Relaxed structures: CsGaSe3

Films of CsGaSe3 with (010) faces were cut to different thicknesses. Each has the bulk's composition, and bare surfaces. The in-plane lattice was held at the bulk's, and all atoms relaxed.

CsGaSe3 (P21/c), relaxed in PBEsol (VASP):
{"group": "P2_1/c", "cell": {"a": 7.597, "b": 12.792, "c": 6.734, "beta": 105.36}, "sites": [["Cs", "4e", 0.2564, 0.0799, 0.2896], ["Ga", "4e", 0.1785, 0.7273, 0.1494], ["Se", "4e", 0.0042, 0.17, 0.6789], ["Se", "4e", 0.2898, 0.573, 0.3525], ["Se", "4e", 0.4497, 0.6751, 0.6397]]}

The (010) surface of CsGaSe3 (P21/c), 6.4 Å film, relaxed in PBEsol (VASP):
10
Lattice="6.7344 0.0032 0 -2.0119 7.3275 0 0 0 17.5452" pbc="T T F"
Se 5.108 2.142 6.489
Cs 3.315 5.347 6.813
Se 0.035 3.299 7.732
Se 2.17 0.001 7.771
Ga 4.005 1.35 8.487
Ga 0.638 1.348 9.058
Se 5.537 0.003 9.774
Se 3.402 3.301 9.813
Cs -0.052 5.345 10.732
Se 1.741 2.14 11.056

The (010) surface of CsGaSe3 (P21/c), 12.8 Å film, relaxed in PBEsol (VASP):
20
Lattice="6.7344 0.0032 0 -2.0119 7.3275 0 0 0 23.9398" pbc="T T F"
Se 5.154 2.113 6.419
Cs 3.349 5.329 6.798
Se -0.02 3.326 7.735
Se 0.173 7.308 7.74
Ga 4.031 1.332 8.411
Ga 0.669 1.362 8.991
Se 5.572 0.018 9.746
Se 3.51 3.299 9.741
Se 1.779 2.214 10.966
Cs -0.059 5.518 10.963
Cs 4.781 1.813 12.977
Se 2.944 5.117 12.974
Se 1.212 4.031 14.198
Se -0.849 7.313 14.194
Ga 4.054 5.969 14.949
Ga 0.692 5.999 15.528
Se 4.549 0.023 16.2
Se 4.743 4.004 16.205
Cs 1.374 2.002 17.142
Se -0.431 5.218 17.52

The (010) surface of CsGaSe3 (P21/c), 19.2 Å film, relaxed in PBEsol (VASP):
30
Lattice="6.7344 0.0032 0 -2.0119 7.3275 0 0 0 30.3343" pbc="T T F"
Se 5.139 2.09 6.399
Cs 3.377 5.336 6.779
Se -0.033 3.313 7.704
Se 0.157 7.296 7.727
Ga 4.015 1.321 8.395
Ga 0.654 1.357 8.973
Se 5.556 0.018 9.74
Se 3.493 3.296 9.712
Se 1.765 2.214 10.944
Cs -0.089 5.502 10.931
Se 2.924 5.183 12.9
Cs 4.735 1.847 12.981
Se 1.184 0.009 14.149
Se 1.306 4.013 14.198
Ga 4.064 5.997 14.875
Ga 0.697 5.995 15.459
Se 4.673 4.015 16.136
Se 4.552 0.011 16.185
Cs 1.368 1.845 17.353
Se -0.443 5.181 17.434
Se 5.132 2.216 19.391
Cs 3.278 5.504 19.403
Se 2.189 0.016 20.594
Se 0.126 3.294 20.622
Ga 4.021 1.358 21.361
Ga 0.648 1.32 21.939
Se 3.334 3.315 22.631
Se 3.524 7.298 22.608
Cs 0.01 5.334 23.556
Se 1.771 2.088 23.936
